Hexagonal SrCo3Ni2Sn from first principles

The starting structure is that of CeNi5Sn (P63/mmc), with the Ni on one of its sites replaced by Co, and Ce replaced by Sr.

Method
VASP relaxed the atoms and the lattice in PBE, with PBE PAW potentials (Co, Ni_pv, Sr_sv, Sn_d), a 520 eV cutoff, Gaussian smearing of 0.1 eV and 6×6×1 k-points along the computed cell's own vectors. The spins are collinear and spin–orbit coupling is left out, so no moment has an orbital part. An atom's moment is the part within a sphere round it, so the atoms' moments needn't add up to the cell's. In a test, such moments on V to Ni lay typically 0.2 to 0.4 μB from measured ordered moments. In a test, a search of spin orders like the one below ended with antiparallel spins for three in four known antiferromagnets, and with parallel ones for seven in eight ferromagnets.

Computing times, on virtual CPUs of a shared Intel Xeon server
Method | k-points | Work | Runs | Total CPU time
PBE (VASP) | 6×6×1 | 1 cell of 28 atoms, relaxed | 4 | 12 h
A total includes any relaxation, mostly from another method's geometry, and further runs for band edges, spin states, other properties or references, whose cells and meshes can differ.

The PBE formation energy is against the pure elements, each relaxed by the same method, and has no fitted corrections. In a test on known compounds, such values lay typically 0.05 eV per atom from measured enthalpies, and over 0.18 in one case of ten. It doesn't show whether the crystal is stable against other compounds.

Structure
The crystal is hexagonal, P63/mmc (No. 194), with a = 4.922 Å, c = 20.243 Å. These and the sites are of the conventional cell, and the computed one has 28 atoms.

Element | Site | Position | Spin moment in PBE (μB)
Co | 12k | 0.3320, 0.1660, 0.1481 | 1.41
Ni | 4f | 2/3, 1/3, 0.0475 | 0.18
Ni | 2d | 2/3, 1/3, 1/4 | 0.59
Ni | 2b | 0, 0, 1/4 | 0.30
Sr | 2c | 1/3, 2/3, 1/4 | −0.06
Sr | 2a | 0, 0, 0 | −0.04
Sn | 4f | 1/3, 2/3, 0.0851 | −0.07

Results
Net spin moment of the 28-atom cell: PBE gives 17.94 μB
Formation energy: PBE gives −0.001 eV/atom
Volume: PBE gives 15.17 Å³ per atom

In PBE the state given has parallel spins, and no gap or one of under 0.1 eV. Its spins started with sizes of 2.5 μB on Co and 1.5 μB on Ni. The crystal was first relaxed from a start with parallel spins, and two other patterns of signs were then tried at that geometry. The first state is the one given. The nearest other had antiparallel spins that cancel, and lay 1 meV per atom of Co or Ni above it. So small a difference leaves the true order open. The relaxation kept the symmetry of the atoms and their starting spins. Any distortions of under 0.02 Å were then averaged out.